CsZnInP2 (C2/m)

The starting structure is a calculated one from the Alexandria database (agm005007214).

Structure relaxed by HSE06 in our DFT code. Also run on that structure: the hybrid HISS+SOC (our DFT code). Relaxed separately: r2SCAN (our DFT code).

Computing times, on virtual CPUs of a shared AMD EPYC server
Method | k-points | One run
HSE06 (our DFT code) | 6×6×3 | 94 s on 4 CPUs
HSE06 (VASP) | 4×4×2 | not given
r2SCAN (our DFT code) | 6×6×3 | 79 s on 1 CPU
MS-PBEl (VASP) | 6×6×3 | not given
r2SCAN+D3(BJ)-ATM (our DFT code) | 6×6×3 | 35 s on 1 CPU
HISS+SOC (our DFT code) | 4×4×2 | 4 min on 4 CPUs
One run is the wall time to compute the 10-atom cell from scratch, at fixed geometry with those k-points, plus any analysis of its bands, orbitals and charges, which differs between methods. Semilocal runs correct the energies, forces and stresses of HSE06 (VASP) and HISS+SOC (our DFT code) for a coarse k-mesh, and a single run's time leaves them out.

The formation energy's elemental references include orthorhombic P. HISS is a doubly range-separated hybrid on PBE, with exact exchange only at middle range.

The crystal is monoclinic (C2/m). Its primitive cell in JSON:
{"lattice_angstrom": [[6.8021, -2.1044, 0.0153], [6.8021, 2.1044, 0.0153], [-1.5183, 0.0, 10.005]], "species": ["P", "P", "P", "P", "Zn", "Zn", "In", "In", "Cs", "Cs"], "fractional": [[0.1229, 0.1229, 0.788], [0.8771, 0.8771, 0.212], [0.3654, 0.3654, 0.5553], [0.6346, 0.6346, 0.4447], [0.1796, 0.1796, 0.5659], [0.8204, 0.8204, 0.4341], [0.4548, 0.4548, 0.3261], [0.5452, 0.5452, 0.6739], [0.1575, 0.1575, 0.1571], [0.8425, 0.8425, 0.8429]]}

At 0 K, PBEsol in our DFT code finds almost no stiffness against one strain.

Band gap (eV): HSE06 gives 1.59, r2SCAN gives 1.13, HISS+SOC gives 1.86
Formation energy (eV/atom): HSE06 gives −0.413, r2SCAN gives −0.464
Volume per atom (Å³): HSE06 gives 28.65, r2SCAN gives 28.47
Harmonic-mean electron mass (m_e): r2SCAN gives 0.390
Harmonic-mean hole mass (m_e): r2SCAN gives 0.70, HISS+SOC gives 0.68

In HSE06 the gap is indirect; the valence edge is mainly P p. LDA in the program GPAW disagrees on the band gap, giving 0.66 eV.